Crystal record: FePt2Rh (I-4m2)

FePt2Rh was modelled from FeIr2Rh (I-4m2) by replacing Ir by Pt.

Method
The geometry is from PBEsol (VASP, 450 eV cutoff) under symmetry constraints. Single-point runs followed with the hybrid HSE06 (our DFT code). Values from the machine-learned potential SevenNet-l3i5 follow a separate relaxation.

Computing times, on virtual CPUs of a shared AMD EPYC server
Method | k-points | One run
PBEsol (VASP) | 13×13×13 | not given
v2-sregTM (VASP) | 13×13×13 | not given
r2SCAN (our DFT code) | 13×13×13 | 1.8 min on 1 CPU
HSE06 (our DFT code) | 11×11×11 | 72 s on 16 CPUs
HISS (our DFT code) | 11×11×11 | 66 s on 16 CPUs
SevenNet-l3i5 | n/a | under 1 s on 1 CPU
PBEsol+DMFT (w2dynamics) | 16×16×16 | not given
One run is the wall time to compute the 4-atom cell from scratch, at fixed geometry with those k-points, plus any analysis of its bands, orbitals and charges, which differs between methods. DMFT's k-points and times are for primitive cells, which can have fewer atoms, and one run covers its bands and all the iterations of its loop.

The anisotropy is the energy with the spins across an axis, as a mean over such directions, less that with them along it. Here that axis is the crystal's main axis of symmetry. It is the spin-orbit part alone, with no dipolar or shape energy, for a perfectly ordered crystal at 0 K, from the magnetic force theorem on a finer k-mesh than the one listed (in the first method, 23×23×23). In tests on 17 metals, PBEsol gave the measured sign for 16, but came within a factor of two for only 10. HSE06 tends to make a metal's bands too wide and its moments too large, so a GGA is often nearer to measurement. Bulk FePt2Rh was computed with parallel spins. At its relaxed geometry under PBEsol, the lower of two antiparallel starts ends about 45 meV per magnetic atom higher, and no other order was tried.

Properties
Formation energy (eV/atom): PBEsol gives −0.117, SevenNet-l3i5 gives −0.066
Spin moment per atom (μB): PBEsol gives 0.87, HSE06 gives 1.32
Volume per atom (Å³): PBEsol gives 13.88, SevenNet-l3i5 gives 14.46
Magnetocrystalline anisotropy (positive for an easy axis), in meV/atom: PBEsol gives −0.832

It has no band gap in PBEsol, and the states at the Fermi level are mainly Pt d, Rh d and Fe d. It has none in HSE06 or HISS either. Dynamical mean-field theory (PBEsol+DMFT in w2dynamics; U = 6.6 eV and J = 0.82 eV on Fe d; U = 4.5 eV and J = 0.67 eV on Rh d) describes the paramagnet at 600 K. Such results depend on U and J. The paramagnet is a bad metal, in which d electrons of Fe scatter too strongly to form quasiparticles, so it has no mass enhancement. It has unscreened d moments of up to 2.6 μB.

Stability
At 0 K, PBEsol in our DFT code finds no imaginary vibration at the zone centre, though SevenNet-l3i5 finds a vibration that is very soft or unstable.

Structure
The crystal is tetragonal, I-4m2 (No. 119), with a = 3.828 Å, c = 7.581 Å. Its sites are Fe 2a (0, 0, 0); Rh 2d (1/2, 0, 1/4); Pt 2b (0, 0, 1/2), 2c (0, 1/2, 1/4).